Relaxed structures: Mn3FeCo4

In Mn3FeCo4, every Co atom was replaced by Ni, Pd or Pt. Each began in the structure of Mn3FeCo4, and the atoms and the lattice relaxed within its symmetry.

Mn3FeCo4 (P4/mmm), spin-polarized, relaxed in rVV10 (our DFT code):
{"group": "P4/mmm", "cell": {"a": 2.863, "c": 11.471}, "sites": [["Co", "2h", 0.5, 0.5, 0.1245], ["Co", "2h", 0.5, 0.5, 0.3773], ["Fe", "1b", 0, 0, 0.5], ["Mn", "1a", 0, 0, 0], ["Mn", "2g", 0, 0, 0.2494]]}

Mn3FeNi4 (P4/mmm), spin-polarized, relaxed in rVV10 (our DFT code):
{"group": "P4/mmm", "cell": {"a": 2.752, "c": 12.977}, "sites": [["Fe", "1b", 0, 0, 0.5], ["Mn", "1a", 0, 0, 0], ["Mn", "2g", 0, 0, 0.2507], ["Ni", "2h", 0.5, 0.5, 0.1258], ["Ni", "2h", 0.5, 0.5, 0.376]]}

Mn3FeNi4 (P4/mmm), spin-polarized, relaxed in r2SCAN (our DFT code):
{"group": "P4/mmm", "cell": {"a": 2.804, "c": 12.372}, "sites": [["Fe", "1b", 0, 0, 0.5], ["Mn", "1a", 0, 0, 0], ["Mn", "2g", 0, 0, 0.2501], ["Ni", "2h", 0.5, 0.5, 0.1251], ["Ni", "2h", 0.5, 0.5, 0.3777]]}

Mn3FePd4 (P4/mmm), spin-polarized, not the ground state, relaxed in rVV10 (our DFT code):
{"group": "P4/mmm", "cell": {"a": 2.91, "c": 14.191}, "sites": [["Fe", "1b", 0, 0, 0.5], ["Mn", "1a", 0, 0, 0], ["Mn", "2g", 0, 0, 0.2515], ["Pd", "2h", 0.5, 0.5, 0.126], ["Pd", "2h", 0.5, 0.5, 0.3769]]}

Mn3FePd4 (P4/mmm), spin-polarized, not the ground state, relaxed in r2SCAN (our DFT code):
{"group": "P4/mmm", "cell": {"a": 2.908, "c": 13.914}, "sites": [["Fe", "1b", 0, 0, 0.5], ["Mn", "1a", 0, 0, 0], ["Mn", "2g", 0, 0, 0.2517], ["Pd", "2h", 0.5, 0.5, 0.1261], ["Pd", "2h", 0.5, 0.5, 0.3786]]}

Mn3FePt4 (P4/mmm), spin-polarized, not the ground state, relaxed in rVV10 (our DFT code):
{"group": "P4/mmm", "cell": {"a": 2.89, "c": 14.444}, "sites": [["Fe", "1b", 0, 0, 0.5], ["Mn", "1a", 0, 0, 0], ["Mn", "2g", 0, 0, 0.251], ["Pt", "2h", 0.5, 0.5, 0.1254], ["Pt", "2h", 0.5, 0.5, 0.3771]]}

Mn3FePt4 (P4/mmm), held on the lattice of Mn3FeCo4, spin-polarized, relaxed in PBEsol (VASP):
{"group": "P4/mmm", "cell": {"a": 2.808, "c": 11.253}, "sites": [["Fe", "1b", 0, 0, 0.5], ["Mn", "1a", 0, 0, 0], ["Mn", "2g", 0, 0, 0.2538], ["Pt", "2h", 0.5, 0.5, 0.1278], ["Pt", "2h", 0.5, 0.5, 0.3774]]}

Mn3FePt4 (P4/mmm), held on the lattice of Mn3FeCo4, spin-polarized, relaxed in rVV10 (our DFT code):
{"group": "P4/mmm", "cell": {"a": 2.863, "c": 11.47}, "sites": [["Fe", "1b", 0, 0, 0.5], ["Mn", "1a", 0, 0, 0], ["Mn", "2g", 0, 0, 0.2536], ["Pt", "2h", 0.5, 0.5, 0.1279], ["Pt", "2h", 0.5, 0.5, 0.3769]]}

Mn3FePt4 (P4/mmm), held on the lattice of Mn3FeCo4, spin-polarized, relaxed in r2SCAN (our DFT code) (doubtful):
{"group": "P4/mmm", "cell": {"a": 2.84, "c": 11.386}, "sites": [["Fe", "1b", 0, 0, 0.5], ["Mn", "1a", 0, 0, 0], ["Mn", "2g", 0, 0, 0.2525], ["Pt", "2h", 0.5, 0.5, 0.1261], ["Pt", "2h", 0.5, 0.5, 0.3775]]}
